Relaxed structures: Sn2Ge3SiN8

One point defect at a time was put into Sn2Ge3SiN8: Ge vacancy; Sn-on-Ge antisite. The perfect cell has 28 atoms. Its lattice was held, and the atoms relaxed.

Sn2Ge3SiN8 (R3m), relaxed in LDA (CP2K):
{"group": "R3m", "cell": {"a": 5.888, "c": 14.585}, "sites": [["Ge", "9b", 0.1687, 0.3375, 0.9576], ["N", "3a", 0, 0, 0.3625], ["N", "3a", 0, 0, 0.8782], ["N", "9b", 0.029, 0.5145, 0.8847], ["N", "9b", 0.1675, 0.3349, 0.7033], ["Si", "3a", 0, 0, 0.7467], ["Sn", "3a", 0, 0, 0.124], ["Sn", "3a", 0, 0, 0.5017]]}

A neutral Ge vacancy in Sn2Ge3SiN8 (R3m), 28-atom cell, spin-polarized, relaxed in r2SCAN (our DFT code):
27
Lattice="-2.9728 5.149 0 5.9456 0 0 -2.9728 1.7163 -9.825" pbc="T T T"
N -2.973 5.145 -9.399
N -1.514 2.53 -9.311
N 1.514 2.53 -9.311
N 0 5.076 -9.272
Si 0 3.334 -8.693
Sn 2.973 1.604 -7.97
Sn -2.973 5.092 -7.353
N 0 3.155 -6.863
N -2.973 3.235 -6.642
N -4.511 6.129 -6.606
N -1.435 6.129 -6.606
Ge -1.496 2.583 -5.547
Ge 1.496 2.583 -5.547
N 0 1.777 -4.353
N 2.973 1.969 -4.408
N -1.615 4.252 -4.308
N 1.615 4.252 -4.308
Si -2.973 5.203 -3.69
Sn 0 3.537 -3.14
Sn 2.973 1.783 -2.382
N -2.973 5.188 -1.788
N -1.33 2.688 -1.698
N 1.33 2.688 -1.698
N 0 5.043 -1.698
Ge 0 1.734 -0.633
Ge -1.465 4.288 -0.623
Ge 1.465 4.288 -0.623

A neutral Ge vacancy in Sn2Ge3SiN8 (R3m), 28-atom cell, spin-polarized, relaxed in PBEsol (our DFT code):
27
Lattice="-2.9762 5.155 0 5.9525 0 0 -2.9762 1.7183 -9.8326" pbc="T T T"
N -2.976 5.152 -9.407
N -1.519 2.532 -9.316
N 1.519 2.532 -9.316
N 0 5.08 -9.287
Si 0 3.337 -8.687
Sn 2.976 1.59 -7.958
Sn -2.976 5.121 -7.35
N 0 3.16 -6.872
N -2.976 3.244 -6.653
N -4.536 6.111 -6.578
N -1.416 6.111 -6.578
Ge -1.496 2.589 -5.551
Ge 1.496 2.589 -5.551
N 0 1.783 -4.36
N 2.976 1.954 -4.427
N -1.612 4.261 -4.325
N 1.612 4.261 -4.325
Si -2.976 5.202 -3.702
Sn 0 3.562 -3.157
Sn 2.976 1.791 -2.408
N -2.976 5.192 -1.791
N -1.33 2.693 -1.703
N 1.33 2.693 -1.703
N 0 5.058 -1.694
Ge 0 1.734 -0.629
Ge -1.471 4.297 -0.623
Ge 1.471 4.297 -0.623

A neutral Sn-on-Ge antisite in Sn2Ge3SiN8 (R3m), 28-atom cell, relaxed in r2SCAN (our DFT code):
28
Lattice="-2.9728 5.149 0 5.9456 0 0 -2.9728 1.7163 -9.825" pbc="T T T"
N -2.973 5.151 -9.415
N -1.487 2.583 -9.302
N 1.487 2.583 -9.302
N 0 5.154 -9.276
Si 0 3.427 -8.664
Sn 2.973 1.753 -8.022
Sn -2.973 5.168 -7.383
N 0 3.377 -6.771
N -4.542 6.154 -6.67
N -1.403 6.154 -6.67
N -2.973 3.31 -6.604
Ge -1.513 2.558 -5.536
Ge 1.513 2.558 -5.536
Sn 0 5.126 -5.531
N 2.973 1.79 -4.456
N 0 1.697 -4.364
N -1.529 4.243 -4.301
N 1.529 4.243 -4.301
Si -2.973 5.121 -3.699
Sn 0 3.391 -3.064
Sn 2.973 1.719 -2.42
N -2.973 5.147 -1.787
N -1.359 2.641 -1.679
N 1.359 2.641 -1.679
N 0 4.992 -1.703
Ge 0 1.735 -0.62
Ge -1.47 4.281 -0.625
Ge 1.47 4.281 -0.625

A neutral Sn-on-Ge antisite in Sn2Ge3SiN8 (R3m), 28-atom cell, relaxed in PBEsol (our DFT code):
28
Lattice="-2.9762 5.155 0 5.9525 0 0 -2.9762 1.7183 -9.8326" pbc="T T T"
N -2.976 5.157 -9.423
N -1.488 2.586 -9.312
N 1.488 2.586 -9.312
N 0 5.16 -9.285
Si 0 3.431 -8.668
Sn 2.976 1.756 -8.028
Sn -2.976 5.172 -7.39
N 0 3.378 -6.779
N -4.547 6.162 -6.675
N -1.406 6.162 -6.675
N -2.976 3.314 -6.608
Ge -1.512 2.564 -5.537
Ge 1.512 2.564 -5.537
Sn 0 5.132 -5.536
N 2.976 1.793 -4.46
N 0 1.698 -4.369
N -1.532 4.245 -4.306
N 1.532 4.245 -4.306
Si -2.976 5.129 -3.698
Sn 0 3.396 -3.067
Sn 2.976 1.721 -2.423
N -2.976 5.155 -1.791
N -1.361 2.644 -1.679
N 1.361 2.644 -1.679
N 0 4.998 -1.703
Ge 0 1.735 -0.62
Ge -1.474 4.288 -0.624
Ge 1.474 4.288 -0.624

A neutral Sn-on-Ge antisite in Sn2Ge3SiN8 (R3m), 28-atom cell, relaxed in LDA (CP2K):
28
Lattice="-2.9442 5.0996 0 5.8885 0 0 -2.9442 1.6999 -9.7233" pbc="T T T"
N -2.944 5.102 -9.31
N -1.48 2.553 -9.209
N 1.48 2.553 -9.209
N 0 5.113 -9.185
Si 0 3.395 -8.567
Sn 2.944 1.737 -7.933
Sn -2.944 5.122 -7.299
N 0 3.344 -6.693
N -4.5 6.093 -6.604
N -1.389 6.093 -6.604
N -2.944 3.28 -6.542
Ge -1.497 2.535 -5.478
Ge 1.498 2.535 -5.478
Sn 0 5.085 -5.475
N 2.944 1.771 -4.405
N 0 1.688 -4.322
N -1.505 4.193 -4.265
N 1.505 4.193 -4.265
Si -2.944 5.073 -3.657
Sn 0 3.359 -3.028
Sn 2.944 1.703 -2.39
N -2.944 5.097 -1.77
N -1.346 2.615 -1.666
N 1.346 2.615 -1.666
N 0 4.945 -1.689
Ge 0 1.719 -0.613
Ge -1.455 4.24 -0.618
Ge 1.455 4.24 -0.618
